Relaxed structures: Fe7Ge4

In Fe7Ge4, every Ge atom was replaced by Si or Sn. Each began in the structure of Fe7Ge4, and the atoms and the lattice relaxed within its symmetry.

Fe7Si4 (P-6m2), held on the lattice of Fe7Ge4, spin-polarized, relaxed in PBE:
{"group": "P-6m2", "cell": {"a": 4.063, "c": 9.945}, "sites": [["Fe", "1f", "2/3", "1/3", 0.5], ["Fe", "2g", 0, 0, 0.1233], ["Fe", "2g", 0, 0, 0.3771], ["Fe", "2h", "1/3", "2/3", 0.2346], ["Si", "1c", "1/3", "2/3", 0], ["Si", "1d", "1/3", "2/3", 0.5], ["Si", "2i", "2/3", "1/3", 0.2535]]}
